Relaxed structures: Al3N2As

One point defect at a time was put into Al3N2As: Al vacancy (next to 1 N); H interstitial. The perfect cell has 48 atoms. Its lattice was held, and the atoms relaxed.

Al3N2As (P63mc), relaxed in r2SCAN+SOC:
{"group": "P6_3mc", "cell": {"a": 3.37, "c": 16.857}, "sites": [["Al", "2b", "1/3", "2/3", 0.002], ["Al", "2b", "1/3", "2/3", 0.3602], ["Al", "2b", "1/3", "2/3", 0.6428], ["As", "2b", "1/3", "2/3", 0.7882], ["N", "2b", "1/3", "2/3", 0.1141], ["N", "2b", "1/3", "2/3", 0.4727]]}

A neutral Al vacancy (next to 1 N) in Al3N2As (P63mc), 48-atom cell, relaxed in r2SCAN:
{"group": "P3m1", "cell": {"a": 6.74, "c": 16.858}, "sites": [["Al", "1a", 0, 0, 0.0042], ["Al", "1a", 0, 0, 0.618], ["Al", "1c", "2/3", "1/3", 0.1435], ["Al", "1c", "2/3", "1/3", 0.4994], ["Al", "1c", "2/3", "1/3", 0.8616], ["Al", "3d", 0.0018, 0.5009, 0.0035], ["Al", "3d", 0.0041, 0.502, 0.6407], ["Al", "3d", 0.0091, 0.5045, 0.3571], ["Al", "3d", 0.1622, 0.3244, 0.8602], ["Al", "3d", 0.1656, 0.3312, 0.5001], ["Al", "3d", 0.1669, 0.3338, 0.1474], ["As", "1a", 0, 0, 0.7804], ["As", "1c", "2/3", "1/3", 0.2873], ["As", "3d", 0.0009, 0.5005, 0.7886], ["As", "3d", 0.1381, 0.2763, 0.2931], ["N", "1a", 0, 0, 0.1153], ["N", "1a", 0, 0, 0.497], ["N", "1c", "2/3", "1/3", 0.6124], ["N", "1c", "2/3", "1/3", 0.9741], ["N", "3d", 0.0012, 0.5006, 0.1155], ["N", "3d", 0.1663, 0.3326, 0.9728], ["N", "3d", 0.1726, 0.3453, 0.6134], ["N", "3d", 0.5001, 0.0002, 0.4695]]}

A neutral Al vacancy (next to 1 N) in Al3N2As (P63mc), 48-atom cell, relaxed in PBEsol:
{"group": "P3m1", "cell": {"a": 6.715, "c": 16.948}, "sites": [["Al", "1a", 0, 0, 0.0052], ["Al", "1a", 0, 0, 0.6166], ["Al", "1c", "2/3", "1/3", 0.1435], ["Al", "1c", "2/3", "1/3", 0.4983], ["Al", "1c", "2/3", "1/3", 0.8632], ["Al", "3d", 0.0018, 0.5009, 0.0042], ["Al", "3d", 0.0033, 0.5017, 0.6391], ["Al", "3d", 0.0125, 0.5063, 0.3573], ["Al", "3d", 0.1611, 0.3221, 0.8618], ["Al", "3d", 0.1659, 0.3318, 0.4991], ["Al", "3d", 0.1671, 0.3342, 0.1478], ["As", "1a", 0, 0, 0.7782], ["As", "1c", "2/3", "1/3", 0.2873], ["As", "3d", 0.0016, 0.5008, 0.7877], ["As", "3d", 0.1354, 0.2708, 0.2931], ["N", "1a", 0, 0, 0.1161], ["N", "1a", 0, 0, 0.496], ["N", "1c", "2/3", "1/3", 0.6117], ["N", "1c", "2/3", "1/3", 0.9752], ["N", "3d", 0, 0.5, 0.4697], ["N", "3d", 0.0014, 0.5007, 0.1161], ["N", "3d", 0.1663, 0.3325, 0.9738], ["N", "3d", 0.1722, 0.3445, 0.6128]]}

A neutral Al vacancy (next to 1 N) in Al3N2As (P63mc), 48-atom cell, relaxed in r2SCAN+SOC:
{"group": "P3m1", "cell": {"a": 6.74, "c": 16.857}, "sites": [["Al", "1a", 0, 0, 0.0042], ["Al", "1a", 0, 0, 0.6179], ["Al", "1c", "2/3", "1/3", 0.1436], ["Al", "1c", "2/3", "1/3", 0.4993], ["Al", "1c", "2/3", "1/3", 0.8616], ["Al", "3d", 0.0018, 0.5009, 0.0036], ["Al", "3d", 0.0041, 0.502, 0.6406], ["Al", "3d", 0.0092, 0.5046, 0.3571], ["Al", "3d", 0.1622, 0.3243, 0.8602], ["Al", "3d", 0.1656, 0.3312, 0.5], ["Al", "3d", 0.1669, 0.3338, 0.1475], ["As", "1a", 0, 0, 0.7804], ["As", "1c", "2/3", "1/3", 0.2874], ["As", "3d", 0.001, 0.5005, 0.7886], ["As", "3d", 0.1382, 0.2764, 0.2931], ["N", "1a", 0, 0, 0.1153], ["N", "1a", 0, 0, 0.497], ["N", "1c", "2/3", "1/3", 0.6124], ["N", "1c", "2/3", "1/3", 0.974], ["N", "3d", 0.0012, 0.5006, 0.1155], ["N", "3d", 0.1663, 0.3327, 0.9728], ["N", "3d", 0.1726, 0.3453, 0.6134], ["N", "3d", 0.5001, 0.0002, 0.4695]]}

A neutral H interstitial in Al3N2As (P63mc), 48-atom cell, relaxed in r2SCAN:
{"group": "P3m1", "cell": {"a": 6.74, "c": 16.858}, "sites": [["Al", "1a", 0, 0, 0.0077], ["Al", "1a", 0, 0, 0.3658], ["Al", "1a", 0, 0, 0.6417], ["Al", "1c", "2/3", "1/3", 0.1383], ["Al", "1c", "2/3", "1/3", 0.5039], ["Al", "1c", "2/3", "1/3", 0.8571], ["Al", "3d", 0.0005, 0.5003, 0.6434], ["Al", "3d", 0.1652, 0.3303, 0.8601], ["Al", "3d", 0.1671, 0.3342, 0.5034], ["Al", "3d", 0.1793, 0.3587, 0.1456], ["Al", "3d", 0.5007, 0.0013, 0.3623], ["Al", "3d", 0.5014, 0.0028, 0.0006], ["As", "1a", 0, 0, 0.7862], ["As", "1c", "2/3", "1/3", 0.2878], ["As", "3d", 0.0029, 0.5015, 0.7875], ["As", "3d", 0.1645, 0.3291, 0.2922], ["H", "1b", "1/3", "2/3", 0.1861], ["N", "1a", 0, 0, 0.1181], ["N", "1a", 0, 0, 0.4776], ["N", "1c", "2/3", "1/3", 0.6155], ["N", "1c", "2/3", "1/3", 0.9678], ["N", "3d", 0.1664, 0.3328, 0.9713], ["N", "3d", 0.1672, 0.3344, 0.615], ["N", "3d", 0.5005, 0.001, 0.4749], ["N", "3d", 0.5066, 0.0131, 0.1107]]}

A neutral H interstitial in Al3N2As (P63mc), 48-atom cell, relaxed in PBEsol:
{"group": "P3m1", "cell": {"a": 6.715, "c": 16.948}, "sites": [["Al", "1a", 0, 0, 0.0075], ["Al", "1a", 0, 0, 0.3675], ["Al", "1a", 0, 0, 0.6401], ["Al", "1c", "2/3", "1/3", 0.1374], ["Al", "1c", "2/3", "1/3", 0.5037], ["Al", "1c", "2/3", "1/3", 0.8582], ["Al", "3d", 0.0004, 0.5002, 0.6425], ["Al", "3d", 0.1647, 0.3294, 0.8613], ["Al", "3d", 0.1674, 0.3348, 0.5034], ["Al", "3d", 0.178, 0.356, 0.1446], ["Al", "3d", 0.5006, 0.0011, 0.3632], ["Al", "3d", 0.5012, 0.0024, 0.0004], ["As", "1a", 0, 0, 0.7849], ["As", "1c", "2/3", "1/3", 0.2865], ["As", "3d", 0.0035, 0.5018, 0.7868], ["As", "3d", 0.1639, 0.3279, 0.2909], ["H", "1b", "1/3", "2/3", 0.1897], ["N", "1a", 0, 0, 0.1181], ["N", "1a", 0, 0, 0.479], ["N", "1c", "2/3", "1/3", 0.6153], ["N", "1c", "2/3", "1/3", 0.9686], ["N", "3d", 0.1662, 0.3324, 0.9722], ["N", "3d", 0.1673, 0.3347, 0.615], ["N", "3d", 0.5004, 0.0009, 0.4753], ["N", "3d", 0.5059, 0.0118, 0.1106]]}

A neutral H interstitial in Al3N2As (P63mc), 48-atom cell, relaxed in r2SCAN+SOC:
{"group": "P3m1", "cell": {"a": 6.74, "c": 16.857}, "sites": [["Al", "1a", 0, 0, 0.0078], ["Al", "1a", 0, 0, 0.3657], ["Al", "1a", 0, 0, 0.6417], ["Al", "1c", "2/3", "1/3", 0.1383], ["Al", "1c", "2/3", "1/3", 0.5039], ["Al", "1c", "2/3", "1/3", 0.8571], ["Al", "3d", 0.0005, 0.5003, 0.6434], ["Al", "3d", 0.1652, 0.3304, 0.8601], ["Al", "3d", 0.1671, 0.3342, 0.5034], ["Al", "3d", 0.1793, 0.3587, 0.1457], ["Al", "3d", 0.5007, 0.0014, 0.3623], ["Al", "3d", 0.5014, 0.0028, 0.0006], ["As", "1a", 0, 0, 0.7862], ["As", "1c", "2/3", "1/3", 0.2878], ["As", "3d", 0.0029, 0.5015, 0.7875], ["As", "3d", 0.1646, 0.3292, 0.2922], ["H", "1b", "1/3", "2/3", 0.1861], ["N", "1a", 0, 0, 0.1181], ["N", "1a", 0, 0, 0.4776], ["N", "1c", "2/3", "1/3", 0.6155], ["N", "1c", "2/3", "1/3", 0.9678], ["N", "3d", 0.1664, 0.3329, 0.9713], ["N", "3d", 0.1672, 0.3343, 0.615], ["N", "3d", 0.5005, 0.001, 0.4749], ["N", "3d", 0.5066, 0.0131, 0.1107]]}
